CaGd2Au7Si4 (Pnnm)

The starting structure is that of Ca3Au7Ge4 (Pnnm), with the Ca on one of its sites replaced by Gd, and Ge replaced by Si.

Method
VASP relaxed the atoms and the lattice in PBE+U, with PBE PAW potentials (Si, Ca_pv, Gd, Au), a 520 eV cutoff, Gaussian smearing of 0.1 eV, U = 6 eV on Gd f and 3×2×6 k-points along the computed cell's own vectors. The spins are collinear and spin–orbit coupling is left out, so no moment has an orbital part. An atom's moment is the part within a sphere round it, so the atoms' moments needn't add up to the cell's. In a test, a search of spin orders like the one below ended with antiparallel spins for three in four known antiferromagnets, and with parallel ones for seven in eight ferromagnets.

Computing times, on virtual CPUs of a shared Intel Xeon server
Method | k-points | Work | Runs | Total CPU time
PBE+U (VASP) | 3×2×6 | 1 cell of 28 atoms, relaxed | 6 | 14 h
A total includes any relaxation, mostly from another method's geometry, and further runs for band edges, spin states, other properties or references, whose cells and meshes can differ.

The PBE+U formation energy is against the pure elements, each relaxed by the same method, and has no fitted corrections. In a test on known compounds, such values lay typically 0.05 eV per atom from measured enthalpies, and over 0.18 in one case of ten. It doesn't show whether the crystal is stable against other compounds.

Results
Property | Method and value
Net spin moment of the 28-atom cell | PBE+U gives 0.00 μB
Formation energy | PBE+U gives −0.559 eV/atom
Volume | PBE+U gives 19.41 Å³ per atom

In PBE+U the state given has antiparallel spins that cancel, and no gap or one of under 0.1 eV. Its spins started with sizes of 7 μB on Gd. The crystal was first relaxed from a start with parallel spins, and two other patterns of signs were then tried at that geometry. The lower lay 4 meV per atom of Gd below the first state, so it was relaxed in its turn and is the one given. The first had parallel spins, with a net moment of 28.53 μB for this cell. So small a difference leaves the true order open. The relaxation kept the symmetry of the atoms and their starting spins. Any distortions of under 0.02 Å were then averaged out.

Structure
The crystal is orthorhombic (Pnnm). Its 28-atom cell in JSON:
{"lattice_angstrom": [[9.3478, 0.0, 0.0], [0.0, 13.3945, 0.0], [0.0, 0.0, 4.3402]], "species": ["Si", "Si", "Si", "Si", "Si", "Si", "Si", "Si", "Ca", "Ca", "Gd", "Gd", "Gd", "Gd", "Au", "Au", "Au", "Au", "Au", "Au", "Au", "Au", "Au", "Au", "Au", "Au", "Au", "Au"], "fractional": [[0.3567, 0.186, 0.0], [0.6433, 0.814, 0.0], [0.1433, 0.686, 0.5], [0.8567, 0.314, 0.5], [0.276, 0.3705, 0.0], [0.724, 0.6295, 0.0], [0.224, 0.8705, 0.5], [0.776, 0.1295, 0.5], [0.0, 0.5, 0.0], [0.5, 0.0, 0.5], [0.9951, 0.1886, 0.0], [0.0049, 0.8114, 0.0], [0.5049, 0.6886, 0.5], [0.4951, 0.3114, 0.5], [0.2053, 0.0053, 0.0], [0.7947, 0.9947, 0.0], [0.2947, 0.5053, 0.5], [0.7053, 0.4947, 0.5], [0.2543, 0.6434, 0.0], [0.7457, 0.3566, 0.0], [0.2457, 0.1434, 0.5], [0.7543, 0.8566, 0.5], [0.0, 0.0, 0.5], [0.5, 0.5, 0.0], [0.6188, 0.1617, 0.0], [0.3812, 0.8383, 0.0], [0.8812, 0.6617, 0.5], [0.1188, 0.3383, 0.5]]}

Spin moments in μB, in the same order of atoms:
PBE+U: 0.00 0.00 0.00 0.00 0.00 0.00 0.00 0.00 0.00 0.00 6.91 −6.91 6.91 −6.91 0.00 0.00 0.00 0.00 0.00 0.00 0.00 0.00 0.00 0.00 0.00 0.00 0.00 0.00